Tetragonal Sc4ZrZn5 from first principles

The starting structure is a calculated one from the Alexandria database (agm003645108).

Structure relaxed by r2SCAN in a DFT program. Relaxed separately: the hybrid HSE06, PBEsol and the machine-learned potential PET-OMAD-S.

Computing times, on virtual CPUs of a shared AMD EPYC server
Method | k-points | One run
r2SCAN | 9×9×2 | 41 s on 1 CPU
PBEsol | 9×9×2 | 20 s on 1 CPU
r2SCAN+D3(BJ) | 9×9×2 | 31 s on 1 CPU
HSE06 | 9×9×2 | 43 s on 6 CPUs
HSE12s | 9×9×2 | 45 s on 6 CPUs
PET-OMAD-S | n/a | under 1 s on 1 CPU
One run is the wall time to compute the 10-atom cell from scratch, at fixed geometry with those k-points, plus any analysis of its bands, orbitals and charges, which differs between methods.

HSE06 tends to make a metal's bands too wide and its moments too large, so a GGA is often nearer to measurement. The density of states is a broadened average over interpolated bands, and can be 20% or more from the value at the Fermi level itself.

Formation energy (eV/atom): r2SCAN gives −0.399, HSE06 gives −0.378, PBEsol gives −0.363, PET-OMAD-S gives −0.376
Volume per atom (Å³): r2SCAN gives 18.43, HSE06 gives 18.78, PBEsol gives 17.94, PET-OMAD-S gives 17.91
Bulk modulus (GPa): r2SCAN gives 88, HSE06 gives 84, PBEsol gives 89, PET-OMAD-S gives 81
Density of states at E_F (states/eV per atom): r2SCAN gives 0.77, HSE06 gives 0.54, PBEsol gives 0.93
Shear modulus (GPa): r2SCAN gives 50, HSE06 gives 52, PBEsol gives 46, PET-OMAD-S gives 41
Debye temperature from elasticity (K): r2SCAN gives 382, HSE06 gives 391, PBEsol gives 366, PET-OMAD-S gives 343
Highest phonon at Γ (cm⁻¹): HSE06 gives 219, PBEsol gives 218, PET-OMAD-S gives 208

It has no band gap in r2SCAN, and the states at the Fermi level are mainly Sc d. It has none in HSE06 or HSE12s either.

At 0 K, PBEsol finds no imaginary vibration at the zone centre.

The crystal is tetragonal (P4/mmm). Its primitive cell in POSCAR format:
Sc4ZrZn5
1.0
3.3185 0 0
0 3.3185 0
0 0 16.738
Sc Zn Zr
4 5 1
Direct
0 0 0.1998
0 0 0.8002
0 0 0.4002
0 0 0.5998
0.5 0.5 0.5
0.5 0.5 0.1014
0.5 0.5 0.8986
0.5 0.5 0.2989
0.5 0.5 0.7011
0 0 0